Relaxed structures: CdO

Films of CdO with (10-10) faces were cut to different thicknesses. Each has the bulk's composition, and bare surfaces. The in-plane lattice was held at the bulk's, and all atoms relaxed.

CdO (P63mc), relaxed in LDA:
{"group": "P6_3mc", "cell": {"a": 3.585, "c": 5.561}, "sites": [["Cd", "2b", "1/3", "2/3", 0.994], ["O", "2b", "1/3", "2/3", 0.3863]]}

The (10-10) surface of CdO (P63mc), 6.2 Å film, relaxed in LDA:
8
Lattice="3.5847 0 0 0 5.5609 0 0 0 17.1392" pbc="T T F"
O 1.792 3.565 6.379
Cd 0 2.739 7.009
Cd 1.792 5.35 7.411
O 0 0.8 7.915
O 0 3.58 9.225
Cd 1.792 2.569 9.728
Cd 0 5.519 10.13
O 1.792 0.784 10.76

The (10-10) surface of CdO (P63mc), 9.3 Å film, relaxed in LDA:
12
Lattice="3.5847 0 0 0 5.5609 0 0 0 20.2435" pbc="T T F"
O 1.792 3.406 6.464
Cd 1.792 5.415 6.905
Cd 0 2.835 7.396
O 0 0.686 7.621
O 0 3.477 9.523
Cd 0 0.079 9.739
Cd 1.792 2.86 10.505
O 1.792 0.697 10.72
O 1.792 3.467 12.622
Cd 1.792 0.054 12.848
Cd 0 2.634 13.339
O 0 0.626 13.779

The (10-10) surface of CdO (P63mc), 12.4 Å film, relaxed in LDA:
16
Lattice="3.5847 0 0 0 5.5609 0 0 0 23.3479" pbc="T T F"
O 1.792 3.383 6.482
Cd 1.792 5.402 6.87
Cd 0 2.827 7.431
O 0 0.67 7.592
O 0 3.452 9.554
Cd 0 0.058 9.699
Cd 1.792 2.867 10.579
O 1.792 0.687 10.686
O 1.792 3.468 12.662
Cd 1.792 0.086 12.769
Cd 0 2.838 13.648
O 0 0.671 13.794
O 0 3.45 15.756
Cd 0 0.047 15.917
Cd 1.792 2.622 16.478
O 1.792 0.602 16.866

The (10-10) surface of CdO (P63mc), 15.5 Å film, relaxed in LDA:
20
Lattice="3.5847 0 0 0 5.5609 0 0 0 26.4523" pbc="T T F"
O 1.792 3.372 6.489
Cd 1.792 5.396 6.856
Cd 0 2.82 7.443
O 0 0.66 7.58
O 0 3.438 9.566
Cd 0 0.045 9.685
Cd 1.792 2.86 10.6
O 1.792 0.677 10.671
Cd 1.792 0.07 12.745
O 1.792 3.452 12.681
Cd 0 2.851 13.707
O 0 0.671 13.771
O 0 3.458 15.781
Cd 0 0.079 15.852
Cd 1.792 2.826 16.767
O 1.792 0.658 16.887
O 1.792 3.441 18.872
Cd 1.792 0.04 19.01
Cd 0 2.615 19.596
O 0 0.591 19.963
